Relaxed structures: Ru2CuZn9

One point defect at a time was put into Ru2CuZn9: Cu-on-Zn antisite (site 3 of 4); Ru-on-Zn antisite (site 3 of 4); Ru-on-Zn antisite (site 4 of 4). The perfect cell has 48 atoms. Its lattice was held, and the atoms relaxed.

Ru2CuZn9 (P4/mmm), relaxed in r2SCAN:
{"group": "P4/mmm", "cell": {"a": 3.738, "c": 11.462}, "sites": [["Cu", "1a", 0, 0, 0], ["Ru", "2g", 0, 0, 0.3403], ["Zn", "1c", 0.5, 0.5, 0], ["Zn", "2e", 0, 0.5, 0.5], ["Zn", "2h", 0.5, 0.5, 0.3293], ["Zn", "4i", 0, 0.5, 0.1666]]}

Ru2CuZn9 (P4/mmm), relaxed in PBEsol:
{"group": "P4/mmm", "cell": {"a": 3.72, "c": 11.42}, "sites": [["Cu", "1a", 0, 0, 0], ["Ru", "2g", 0, 0, 0.3394], ["Zn", "1c", 0.5, 0.5, 0], ["Zn", "2e", 0, 0.5, 0.5], ["Zn", "2h", 0.5, 0.5, 0.3296], ["Zn", "4i", 0, 0.5, 0.1663]]}

A neutral Cu-on-Zn antisite (site 3 of 4) in Ru2CuZn9 (P4/mmm), 48-atom cell, relaxed in r2SCAN:
{"group": "I4mm", "cell": {"a": 7.476, "c": 22.923}, "sites": [["Cu", "2a", 0, 0, 0.4153], ["Cu", "8c", 0.2483, 0.2483, 0.2506], ["Ru", "8c", 0.244, 0.244, 0.92], ["Ru", "8c", 0.2475, 0.2475, 0.5794], ["Zn", "2a", 0, 0, 0.0859], ["Zn", "2a", 0, 0, 0.2503], ["Zn", "2a", 0, 0, 0.5846], ["Zn", "2a", 0, 0, 0.7498], ["Zn", "2a", 0, 0, 0.915], ["Zn", "4b", 0, 0.5, 0.0848], ["Zn", "4b", 0, 0.5, 0.2503], ["Zn", "4b", 0, 0.5, 0.4147], ["Zn", "8d", 0, 0.2465, 0.4973], ["Zn", "8d", 0, 0.2469, 0.3359], ["Zn", "8d", 0, 0.2498, 0.6669], ["Zn", "8d", 0, 0.2504, 0.8326], ["Zn", "8d", 0, 0.2507, 0.1663], ["Zn", "8d", 0, 0.2509, 0.0009]]}

A neutral Cu-on-Zn antisite (site 3 of 4) in Ru2CuZn9 (P4/mmm), 48-atom cell, relaxed in PBEsol:
{"group": "I4mm", "cell": {"a": 7.44, "c": 22.841}, "sites": [["Cu", "2a", 0, 0, 0.4155], ["Cu", "8c", 0.2484, 0.2484, 0.2506], ["Ru", "8c", 0.2447, 0.2447, 0.9196], ["Ru", "8c", 0.2479, 0.2479, 0.5798], ["Zn", "2a", 0, 0, 0.0856], ["Zn", "2a", 0, 0, 0.2502], ["Zn", "2a", 0, 0, 0.5846], ["Zn", "2a", 0, 0, 0.7498], ["Zn", "2a", 0, 0, 0.915], ["Zn", "4b", 0, 0.5, 0.0846], ["Zn", "4b", 0, 0.5, 0.2503], ["Zn", "4b", 0, 0.5, 0.4149], ["Zn", "8d", 0, 0.2465, 0.4975], ["Zn", "8d", 0, 0.2469, 0.3356], ["Zn", "8d", 0, 0.2499, 0.667], ["Zn", "8d", 0, 0.2505, 0.8326], ["Zn", "8d", 0, 0.2506, 0.1665], ["Zn", "8d", 0, 0.2508, 0.0008]]}

A neutral Ru-on-Zn antisite (site 3 of 4) in Ru2CuZn9 (P4/mmm), 48-atom cell, relaxed in r2SCAN:
{"group": "I4mm", "cell": {"a": 7.476, "c": 22.923}, "sites": [["Cu", "8c", 0.2493, 0.2493, 0.2502], ["Ru", "2a", 0, 0, 0.4153], ["Ru", "8c", 0.2396, 0.2396, 0.9185], ["Ru", "8c", 0.2481, 0.2481, 0.5814], ["Zn", "2a", 0, 0, 0.0859], ["Zn", "2a", 0, 0, 0.2498], ["Zn", "2a", 0, 0, 0.5843], ["Zn", "2a", 0, 0, 0.7497], ["Zn", "2a", 0, 0, 0.916], ["Zn", "4b", 0, 0.5, 0.084], ["Zn", "4b", 0, 0.5, 0.2505], ["Zn", "4b", 0, 0.5, 0.415], ["Zn", "8d", 0, 0.2455, 0.4973], ["Zn", "8d", 0, 0.2478, 0.3351], ["Zn", "8d", 0, 0.2495, 0.8322], ["Zn", "8d", 0, 0.2497, 0.6673], ["Zn", "8d", 0, 0.251, 0.1668], ["Zn", "8d", 0, 0.2521, 0.0012]]}

A neutral Ru-on-Zn antisite (site 3 of 4) in Ru2CuZn9 (P4/mmm), 48-atom cell, relaxed in PBEsol:
{"group": "I4mm", "cell": {"a": 7.44, "c": 22.841}, "sites": [["Cu", "8c", 0.2494, 0.2494, 0.2502], ["Ru", "2a", 0, 0, 0.4154], ["Ru", "8c", 0.2409, 0.2409, 0.9183], ["Ru", "8c", 0.2483, 0.2483, 0.5816], ["Zn", "2a", 0, 0, 0.0856], ["Zn", "2a", 0, 0, 0.2497], ["Zn", "2a", 0, 0, 0.5843], ["Zn", "2a", 0, 0, 0.7498], ["Zn", "2a", 0, 0, 0.9161], ["Zn", "4b", 0, 0.5, 0.0838], ["Zn", "4b", 0, 0.5, 0.2505], ["Zn", "4b", 0, 0.5, 0.4151], ["Zn", "8d", 0, 0.2458, 0.4976], ["Zn", "8d", 0, 0.2479, 0.3348], ["Zn", "8d", 0, 0.2495, 0.8322], ["Zn", "8d", 0, 0.2497, 0.6674], ["Zn", "8d", 0, 0.2509, 0.1668], ["Zn", "8d", 0, 0.2519, 0.001]]}

A neutral Ru-on-Zn antisite (site 4 of 4) in Ru2CuZn9 (P4/mmm), 48-atom cell, relaxed in r2SCAN:
48
Lattice="0 7.4757 0 -7.4757 0 0 3.7378 3.7378 11.4617" pbc="T T T"
Cu -3.738 0.009 0.02
Zn -5.623 1.869 0.009
Zn -1.853 1.869 0.009
Cu -3.738 3.729 0.02
Zn -5.571 5.607 0.006
Zn -1.904 5.607 0.006
Ru 0 1.869 1.77
Zn -3.738 1.869 1.944
Zn -5.653 3.731 1.911
Zn -1.822 3.731 1.911
Zn -3.738 5.607 1.905
Zn 0 5.607 1.882
Zn -5.653 7.482 1.911
Zn -1.822 7.482 1.911
Zn -5.701 1.869 3.74
Zn -1.775 1.869 3.74
Zn -5.554 5.607 3.783
Zn -1.921 5.607 3.783
Ru -3.738 3.696 3.905
Ru 0 3.865 3.914
Ru 0 7.349 3.914
Ru -3.738 7.517 3.905
Zn 0 1.869 5.66
Zn -5.605 3.731 5.731
Zn -1.871 3.731 5.731
Zn -3.738 5.607 5.739
Zn -5.605 7.482 5.731
Zn -1.871 7.482 5.731
Zn -3.738 9.345 5.747
Zn 0 5.607 5.822
Ru 0 3.65 7.57
Ru -3.738 3.781 7.613
Ru -3.738 7.433 7.613
Ru 0 7.563 7.57
Zn -1.827 5.607 7.707
Zn 1.827 5.607 7.707
Zn -1.905 9.345 7.671
Zn 1.905 9.345 7.671
Zn -1.839 3.736 9.545
Zn 1.839 3.736 9.545
Zn -1.839 7.478 9.545
Zn 1.839 7.478 9.545
Zn -3.738 5.607 9.589
Zn 0 5.607 9.567
Zn -3.738 9.345 9.564
Zn 0 9.345 9.57
Cu -3.738 7.551 11.387
Cu -3.738 11.138 11.387

A neutral Ru-on-Zn antisite (site 4 of 4) in Ru2CuZn9 (P4/mmm), 48-atom cell, relaxed in PBEsol:
48
Lattice="0 7.4401 0 -7.4401 0 0 3.72 3.72 11.4204" pbc="T T T"
Cu -3.72 0.015 0.018
Zn -5.61 1.86 0.013
Zn -1.83 1.86 0.013
Cu -3.72 3.705 0.018
Zn -5.546 5.58 0.004
Zn -1.894 5.58 0.004
Ru 0 1.86 1.81
Zn -3.72 1.86 1.93
Zn -5.618 3.715 1.9
Zn -1.822 3.715 1.9
Zn -3.72 5.58 1.894
Zn 0 5.58 1.863
Zn -5.618 7.445 1.9
Zn -1.822 7.445 1.9
Zn -5.655 1.86 3.742
Zn -1.786 1.86 3.742
Zn -5.533 5.58 3.772
Zn -1.907 5.58 3.772
Ru -3.72 3.689 3.88
Ru 0 3.835 3.878
Ru 0 7.325 3.878
Ru -3.72 7.471 3.88
Zn 0 1.86 5.645
Zn -1.859 3.714 5.709
Zn 1.859 3.714 5.709
Zn -3.72 5.58 5.72
Zn -1.859 7.446 5.709
Zn 1.859 7.446 5.709
Zn -3.72 9.3 5.72
Zn 0 5.58 5.788
Ru 0 3.641 7.554
Ru -3.72 3.753 7.586
Ru -3.72 7.407 7.586
Ru 0 7.519 7.554
Zn -1.892 9.3 7.641
Zn 1.892 9.3 7.641
Zn -1.822 5.58 7.671
Zn 1.822 5.58 7.671
Zn -1.834 3.719 9.515
Zn 1.834 3.719 9.515
Zn -3.72 5.58 9.542
Zn 0 5.58 9.535
Zn -1.834 7.441 9.515
Zn 1.834 7.441 9.515
Zn -3.72 9.3 9.537
Zn 0 9.3 9.539
Cu -3.72 7.501 11.354
Cu -3.72 11.099 11.354
